Relaxed structures: Ni4Au2Si7

The outermost plane of Ni on both faces of a (001) film of Ni4Au2Si7 was replaced by Co, Pd or Pt. The film has 13 atoms in its cell. They relaxed, at the in-plane lattice that an earlier step gave it.

A (001) film of Ni4Au2Si7, about 8 Å thick, relaxed in PBEsol:
13
Lattice="3.7471 0 0 -1.8735 6.3605 0 0 0 19.3104" pbc="T T F"
Si 1.874 3.742 6.625
Ni 1.874 6.05 6.663
Si 0 2.013 6.934
Si 1.874 0.162 7.773
Ni 1.874 2.378 8.427
Au 1.874 4.937 9.042
Si 0 2.709 9.655
Au 1.874 0.481 10.268
Ni 1.874 3.04 10.883
Si 1.874 5.256 11.537
Si 0 3.405 12.377
Ni 0 5.728 12.648
Si 1.874 1.676 12.686

A (001) film of Ni4Au2Si7, about 8 Å thick, relaxed in r2SCAN:
13
Lattice="3.7471 0 0 -1.8735 6.3605 0 0 0 19.3104" pbc="T T F"
Si 1.874 3.722 6.604
Ni 1.874 6.046 6.661
Si 0 2.022 6.916
Si 1.874 0.185 7.755
Ni 1.874 2.382 8.423
Au 1.874 4.932 9.044
Si 0 2.709 9.655
Au 1.874 0.486 10.267
Ni 1.874 3.036 10.888
Si 1.874 5.232 11.556
Si 0 3.396 12.395
Ni 0 5.732 12.65
Si 1.874 1.696 12.706

A (001) film of Ni4Au2Si7, about 8 Å thick, with Co for the outermost Ni, relaxed in PBEsol:
13
Lattice="3.7471 0 0 -1.8735 6.3605 0 0 0 19.061" pbc="T T F"
Co 1.874 6.023 6.529
Si 1.874 3.751 6.557
Si 0 1.963 6.826
Si 1.874 0.135 7.623
Ni 1.874 2.36 8.309
Au 1.874 4.941 8.926
Si 0 2.709 9.53
Au 1.874 0.477 10.135
Ni 1.874 3.058 10.752
Si 1.874 5.283 11.438
Si 0 3.454 12.235
Si 1.874 1.666 12.504
Co 0 5.755 12.532

A (001) film of Ni4Au2Si7, about 8 Å thick, with Co for the outermost Ni, relaxed in r2SCAN:
13
Lattice="3.7471 0 0 -1.8735 6.3605 0 0 0 19.061" pbc="T T F"
Si 1.874 3.737 6.544
Co 1.874 6.023 6.52
Si 0 1.976 6.808
Si 1.874 0.153 7.605
Ni 1.874 2.362 8.304
Au 1.874 4.937 8.925
Si 0 2.709 9.53
Au 1.874 0.481 10.136
Ni 1.874 3.056 10.757
Si 1.874 5.265 11.456
Si 0 3.441 12.253
Si 1.874 1.681 12.517
Co 0 5.756 12.541

A (001) film of Ni4Au2Si7, about 8 Å thick, with Pd for the outermost Ni, relaxed in PBEsol:
13
Lattice="3.7471 0 0 -1.8735 6.3605 0 0 0 19.061" pbc="T T F"
Pd 1.874 6.051 6.346
Si 1.874 3.658 6.435
Si 0 2.096 6.78
Si 1.874 0.173 7.687
Ni 1.874 2.377 8.306
Au 1.874 4.94 8.901
Si 0 2.709 9.53
Au 1.874 0.478 10.16
Ni 1.874 3.041 10.755
Si 1.874 5.245 11.374
Si 0 3.322 12.281
Si 1.874 1.759 12.626
Pd 0 5.727 12.715

A (001) film of Ni4Au2Si7, about 8 Å thick, with Pd for the outermost Ni, relaxed in r2SCAN:
13
Lattice="3.7471 0 0 -1.8735 6.3605 0 0 0 19.061" pbc="T T F"
Pd 1.874 6.041 6.338
Si 1.874 3.631 6.408
Si 0 2.101 6.76
Si 1.874 0.189 7.673
Ni 1.874 2.378 8.301
Au 1.874 4.935 8.905
Si 0 2.709 9.53
Au 1.874 0.483 10.156
Ni 1.874 3.039 10.76
Si 1.874 5.229 11.388
Si 0 3.317 12.301
Si 1.874 1.787 12.653
Pd 0 5.738 12.723

A (001) film of Ni4Au2Si7, about 8 Å thick, with Pt for the outermost Ni, relaxed in PBEsol:
13
Lattice="3.7471 0 0 -1.8735 6.3605 0 0 0 19.061" pbc="T T F"
Si 1.874 3.683 6.393
Pt 1.874 6.076 6.391
Si 0 2.135 6.724
Si 1.874 0.197 7.675
Ni 1.874 2.405 8.275
Au 1.874 4.916 8.961
Si 0 2.709 9.53
Au 1.874 0.502 10.1
Ni 1.874 3.013 10.786
Si 1.874 5.221 11.386
Si 0 3.283 12.337
Si 1.874 1.735 12.668
Pt 0 5.702 12.67

A (001) film of Ni4Au2Si7, about 8 Å thick, with Pt for the outermost Ni, relaxed in r2SCAN:
13
Lattice="3.7471 0 0 -1.8735 6.3605 0 0 0 19.061" pbc="T T F"
Si 1.874 3.659 6.361
Pt 1.874 6.065 6.392
Si 0 2.142 6.689
Si 1.874 0.222 7.65
Ni 1.874 2.412 8.266
Au 1.874 4.908 8.981
Si 0 2.709 9.53
Au 1.874 0.51 10.08
Ni 1.874 3.006 10.795
Si 1.874 5.196 11.411
Si 0 3.276 12.371
Si 1.874 1.758 12.7
Pt 0 5.714 12.669
